Relaxed structures: MgCdZn2O4

In MgCdZn2O4, one O atom in 16 (next to 1 Cd, 2 Mg and 1 Zn) was replaced by N or P. All runs used one cell of 32 atoms, in which the atoms and the lattice relaxed.

N substituting for O (next to 1 Cd, 2 Mg and 1 Zn) in MgCdZn2O4 (Pm), 1 in 16, spin-polarized, relaxed in PBEsol (Quantum ESPRESSO):
32
Lattice="-5.5574 0 5.4637 5.8892 0 5.7874 -5.7233 6.674 -0.1619" pbc="T T T"
Zn -4.667 4.986 0.939
O -0.933 1.668 1.058
O -3.808 3.35 1.643
Mg -1.785 3.308 1.687
O -3.895 6.666 1.665
O -1.808 0.005 3.641
O -1.808 3.332 3.641
Zn -3.776 3.353 3.684
O 3.837 0.004 3.82
Zn 1.874 0.012 3.875
Cd -6.608 4.992 4.379
O -4.352 1.668 4.505
O -4.401 4.999 4.525
Cd -0.885 5.019 4.541
Cd -0.977 1.668 4.669
O 1.258 1.668 4.719
Zn -4.486 1.668 6.546
O -6.505 4.976 6.584
Zn -4.501 5.025 6.565
O -0.782 5.035 6.746
N -0.735 1.668 6.823
Zn 1.208 1.668 6.811
Mg -7.417 6.605 7.164
O -3.729 3.345 7.29
Mg -1.693 3.406 7.326
O -3.642 6.661 7.269
Mg 4.105 0.029 7.475
Zn -3.683 3.325 9.339
O -1.72 3.333 9.284
Zn -3.611 6.657 9.31
Cd -0.655 1.668 10.081
O -4.235 5.012 10.15

P substituting for O (next to 1 Cd, 2 Mg and 1 Zn) in MgCdZn2O4 (Pm), 1 in 16, spin-polarized, relaxed in PBEsol (Quantum ESPRESSO):
32
Lattice="-5.793 0 5.4188 6.0152 0 5.6266 -5.9041 6.7265 -0.1039" pbc="T T T"
Zn -4.851 4.995 0.93
O -0.915 1.682 0.963
O -3.766 3.439 1.529
O -4.089 6.694 1.645
Mg -1.752 0.069 1.659
Mg -1.752 3.294 1.659
O -1.935 0.041 3.613
O -1.935 3.322 3.613
Zn -3.918 3.364 3.594
Zn -4.11 6.724 3.698
O -2.147 6.666 3.764
O -4.554 1.682 4.392
O -4.677 4.989 4.405
Cd -6.877 5.06 4.363
Cd -0.973 5.03 4.467
O 1.165 1.682 4.555
Cd -1.16 1.682 4.742
Zn -4.682 1.682 6.41
Zn 1.628 1.682 6.506
Zn -4.74 5.094 6.453
O -6.73 4.986 6.582
O -0.826 5.104 6.686
P -0.583 1.682 7.126
O -3.655 6.651 7.051
O -3.978 3.395 7.168
Mg -7.908 6.398 7.223
Mg -2.004 3.692 7.327
Zn 2.097 0 9.22
Zn -3.999 3.366 9.22
O -2.036 3.424 9.287
Cd -0.788 1.682 9.765
O -4.566 5.101 9.928
